Relaxed structures: YSc4GaN6

In YSc4GaN6, one N atom in 12 (site 4 of 4) was replaced by C or O. All runs used one cell of 24 atoms, in which the atoms and the lattice relaxed.

YSc4GaN6 (P2/m), relaxed in r2SCAN (VASP):
{"group": "P2/m", "cell": {"a": 5.566, "b": 3.208, "c": 7.892, "beta": 90.93}, "sites": [["Ga", "1e", 0.5, 0.5, 0], ["N", "1c", 0, 0, 0.5], ["N", "1h", 0.5, 0.5, 0.5], ["N", "2m", 0.3512, 0, 0.8363], ["N", "2n", 0.1641, 0.5, 0.1802], ["Sc", "2m", 0.3331, 0, 0.3339], ["Sc", "2n", 0.1708, 0.5, 0.6635], ["Y", "1a", 0, 0, 0]]}

C substituting for N (site 4 of 4) in YSc4GaN6 (P2/m), 1 in 12, relaxed in r2SCAN (VASP):
{"group": "C2/m", "cell": {"a": 11.173, "b": 6.43, "c": 9.608, "beta": 124.26}, "sites": [["C", "2c", 0, 0, 0.5], ["Ga", "4i", 0.2349, 0, 0.9873], ["N", "2d", 0, 0.5, 0.5], ["N", "4f", 0.25, 0.25, 0.5], ["N", "4i", 0.0049, 0, 0.1768], ["N", "4i", 0.0155, 0.5, 0.1847], ["N", "8j", 0.2431, 0.2527, 0.8387], ["Sc", "4i", 0.2458, 0.5, 0.6634], ["Sc", "4i", 0.2472, 0, 0.6642], ["Sc", "8j", 0.0007, 0.2535, 0.333], ["Y", "4g", 0, 0.2524, 0]]}

C substituting for N (site 4 of 4) in YSc4GaN6 (P2/m), 1 in 12, relaxed in PBEsol (VASP):
{"group": "C2/m", "cell": {"a": 11.078, "b": 6.387, "c": 9.533, "beta": 124.2}, "sites": [["C", "2c", 0, 0, 0.5], ["Ga", "4i", 0.2373, 0, 0.9889], ["N", "2d", 0, 0.5, 0.5], ["N", "4f", 0.25, 0.25, 0.5], ["N", "4i", 0.007, 0, 0.1784], ["N", "4i", 0.0145, 0.5, 0.1843], ["N", "8j", 0.2428, 0.2522, 0.8376], ["Sc", "4i", 0.2462, 0.5, 0.6638], ["Sc", "4i", 0.2474, 0, 0.6647], ["Sc", "8j", 0.0015, 0.2534, 0.3339], ["Y", "4g", 0, 0.2517, 0]]}

O substituting for N (site 4 of 4) in YSc4GaN6 (P2/m), 1 in 12, relaxed in r2SCAN (VASP):
{"group": "C2/m", "cell": {"a": 11.131, "b": 6.401, "c": 9.57, "beta": 124.41}, "sites": [["Ga", "4i", 0.2337, 0, 0.9832], ["N", "2d", 0, 0.5, 0.5], ["N", "4f", 0.25, 0.25, 0.5], ["N", "4i", 0.0024, 0, 0.1777], ["N", "4i", 0.0153, 0.5, 0.1864], ["N", "8j", 0.2415, 0.2484, 0.8358], ["O", "2c", 0, 0, 0.5], ["Sc", "4i", 0.2462, 0.5, 0.6646], ["Sc", "4i", 0.2497, 0, 0.6645], ["Sc", "8j", 0.0015, 0.2558, 0.3328], ["Y", "4g", 0, 0.2525, 0]]}

O substituting for N (site 4 of 4) in YSc4GaN6 (P2/m), 1 in 12, relaxed in PBEsol (VASP):
{"group": "C2/m", "cell": {"a": 11.038, "b": 6.36, "c": 9.501, "beta": 124.39}, "sites": [["Ga", "4i", 0.2377, 0, 0.988], ["N", "2d", 0, 0.5, 0.5], ["N", "4f", 0.25, 0.25, 0.5], ["N", "4i", 0.0041, 0, 0.179], ["N", "4i", 0.014, 0.5, 0.1857], ["N", "8j", 0.2414, 0.2486, 0.8348], ["O", "2c", 0, 0, 0.5], ["Sc", "4i", 0.2466, 0.5, 0.6646], ["Sc", "4i", 0.2499, 0, 0.6653], ["Sc", "8j", 0.002, 0.255, 0.3338], ["Y", "4g", 0, 0.2516, 0]]}
